Crystal record: Ca4SbS2Cl (I4/mmm)

This crystal was built from Ca4AsS2Cl (I4/mmm) by replacing As by Sb.

The geometry is from HSE06 (VASP, 450 eV cutoff) under symmetry constraints. Values from r2SCAN (VASP), the machine-learned potential PET-OMAD-S and OFR2 (VASP) follow a separate relaxation.

Computing times, on virtual CPUs of a shared Intel Xeon server
Method | k-points | One run
HSE06 (VASP) | 2×2×2 | not given
r2SCAN (VASP) | 6×6×6 | not given
OFR2 (VASP) | 6×6×6 | not given
TASK (GPAW) | 6×6×6 | 31 min on 4 CPUs
TPSSh (VASP) | 3×3×3 | not given
PET-OMAD-S | n/a | under 1 s on 1 CPU
One run is the wall time to compute the 8-atom cell from scratch, at fixed geometry with those k-points, plus any analysis of its bands, orbitals and charges, which differs between methods. Semilocal runs correct the energies, forces and stresses of HSE06 (VASP) and TPSSh (VASP) for a coarse k-mesh, and a single run's time leaves them out.

Spin-orbit coupling is left out of the properties listed below, though the crystal holds Sb. The formation energy's elemental references include the S8 molecule. OFR2 is an orbital-free form of r2SCAN, made for metals, which takes the density's Laplacian in place of the kinetic energy density. OFR2 typically makes a semiconductor's gap 1.0 eV too narrow. The HSE06 k-mesh is coarse, which can put its gap about 0.1 eV off.

The crystal is tetragonal (I4/mmm). Its primitive cell in extended XYZ format, in Å:
8
Lattice="-2.9683 2.9683 5.9545 2.9683 -2.9683 5.9545 2.9683 2.9683 -5.9545" pbc="T T T"
S 0 2.968 2.977
S 2.968 0 2.977
Cl 0 0 5.955
Ca 0 2.968 0
Ca 2.968 0 0
Ca 0 0 2.981
Ca 0 0 8.928
Sb 0 0 0

At 0 K, PBEsol in the program GPAW finds no imaginary vibration at the zone centre.

Property | Method and value
Band gap (eV) | HSE06 gives 2.02, r2SCAN gives 1.53, OFR2 gives 1.33
Formation energy (eV/atom) | HSE06 gives −1.900, r2SCAN gives −2.042, PET-OMAD-S gives −1.822
Volume per atom (Å³) | HSE06 gives 26.23, r2SCAN gives 26.18, PET-OMAD-S gives 25.12, OFR2 gives 25.22
Bulk modulus (GPa) | HSE06 gives 45, r2SCAN gives 46, PET-OMAD-S gives 40
Harmonic-mean hole mass (m_e) | r2SCAN gives 0.45, OFR2 gives 0.44
Shear modulus (GPa) | HSE06 gives 30, r2SCAN gives 32, PET-OMAD-S gives 28
Debye temperature from elasticity (K) | HSE06 gives 352, r2SCAN gives 359, PET-OMAD-S gives 337

In HSE06 the gap is nearly direct; the valence edge is mainly Sb p; the conduction edge is mainly Ca d.